Crystal record: HfNbSi2CGe3 (Cm)

HfNbSi2CGe3 was built from Sn2Si2CGe3 (Cm; itself made from SiGe by substitution) by replacing 50% of the Sn by Pb in an ordered pattern, then replacing Pb by Hf, then replacing Sn by Nb.

How was it computed?
The DFT code relaxed the cell in r2SCAN, with the DFT code's soft PAW datasets, plane waves to 500 eV, Gaussian smearing of 0.1 eV. A copy was also relaxed with PBEsol.

Computing times, on virtual CPUs of a shared AMD EPYC server
Method | k-points | One run
r2SCAN | 10×10×6 | 3.3 min on 1 CPU
PBEsol | 10×10×6 | 2 min on 1 CPU
r2SCAN+SOC | 10×10×6 | 1.9 min on 4 CPUs
HSE06 | 8×8×5 | 83 s on 6 CPUs
One run is the wall time to compute the 8-atom cell from scratch, at fixed geometry with those k-points, plus any analysis of its bands, orbitals and charges, which differs between methods.

An atom moved by 0.8 Å as the cell relaxed, so its bonds may not be those that it was built with. The cell's proportions changed by 37% as it relaxed. A machine-learned potential finds that this structure, once disturbed, distorts and gains at least 113 meV per atom. The formation energy's elemental references include diamond-cubic C. The density of states is a broadened average over interpolated bands, and can be 20% or more from the value at the Fermi level itself.

What does the calculation predict?
Formation energy (eV/atom): r2SCAN gives 0.115, PBEsol gives 0.047
Volume per atom (Å³): r2SCAN gives 16.95, PBEsol gives 16.53
Density of states at E_F (states/eV per atom): r2SCAN gives 0.32, PBEsol gives 0.39

It has no band gap in r2SCAN. It has none in HSE06 either.

What is known of its stability?
At 0 K, r2SCAN finds no imaginary vibration at the zone centre, though PBEsol finds almost no stiffness against one strain. In r2SCAN it is unstable against its elements.

Where are the atoms?
{"space_group": "Cm (No. 8)", "abc_angstrom": [13.41, 3.477, 6.399], "angles": [90, 114.66, 90], "sites": [["C", "2a", 0.702, 0, 0.6675], ["Si", "2a", 0.9633, 0, 0.9267], ["Si", "2a", 0.7653, 0, 0.4547], ["Ge", "2a", 0.8816, 0, 0.23], ["Ge", "2a", 0.4319, 0, 0.6269], ["Ge", "2a", 0.1636, 0, 0.1303], ["Hf", "2a", 0.5535, 0, 0.3482], ["Nb", "2a", 0.2887, 0, 0.8657]]}